Relaxed structures: GaAl3N3Sb

In GaAl3N3Sb, every Ga atom was replaced by B or In. Each began in the structure of GaAl3N3Sb, and the atoms and the lattice relaxed within its symmetry.

GaAl3N3Sb (P3m1), relaxed in rVV10:
{"group": "P3m1", "cell": {"a": 3.146, "c": 14.035}, "sites": [["Al", "1a", 0, 0, 0.9835], ["Al", "1b", "1/3", "2/3", 0.1629], ["Al", "1b", "1/3", "2/3", 0.8051], ["Ga", "1a", 0, 0, 0.6162], ["N", "1a", 0, 0, 0.1214], ["N", "1a", 0, 0, 0.7654], ["N", "1b", "1/3", "2/3", 0.943], ["Sb", "1b", "1/3", "2/3", 0.3625]]}

BAl3N3Sb (P3m1), unstable to distortion according to a learned potential, relaxed in r2SCAN+rVV10:
{"group": "P3m1", "cell": {"a": 3.1, "c": 12.957}, "sites": [["Al", "1a", 0, 0, 0.9819], ["Al", "1b", "1/3", "2/3", 0.177], ["Al", "1b", "1/3", "2/3", 0.7876], ["B", "1a", 0, 0, 0.6294], ["N", "1a", 0, 0, 0.1251], ["N", "1a", 0, 0, 0.7405], ["N", "1b", "1/3", "2/3", 0.9309], ["Sb", "1b", "1/3", "2/3", 0.3877]]}

BAl3N3Sb (P3m1), unstable to distortion according to a learned potential, relaxed in rVV10:
{"group": "P3m1", "cell": {"a": 3.146, "c": 13.028}, "sites": [["Al", "1a", 0, 0, 0.982], ["Al", "1b", "1/3", "2/3", 0.1781], ["Al", "1b", "1/3", "2/3", 0.7867], ["B", "1a", 0, 0, 0.6283], ["N", "1a", 0, 0, 0.1256], ["N", "1a", 0, 0, 0.7388], ["N", "1b", "1/3", "2/3", 0.9304], ["Sb", "1b", "1/3", "2/3", 0.3901]]}

InAl3N3Sb (P3m1), unstable to distortion according to a learned potential, relaxed in rVV10:
{"group": "P3m1", "cell": {"a": 3.164, "c": 14.323}, "sites": [["Al", "1a", 0, 0, 0.9844], ["Al", "1b", "1/3", "2/3", 0.1593], ["Al", "1b", "1/3", "2/3", 0.8105], ["In", "1a", 0, 0, 0.6107], ["N", "1a", 0, 0, 0.1202], ["N", "1a", 0, 0, 0.7734], ["N", "1b", "1/3", "2/3", 0.9463], ["Sb", "1b", "1/3", "2/3", 0.3552]]}
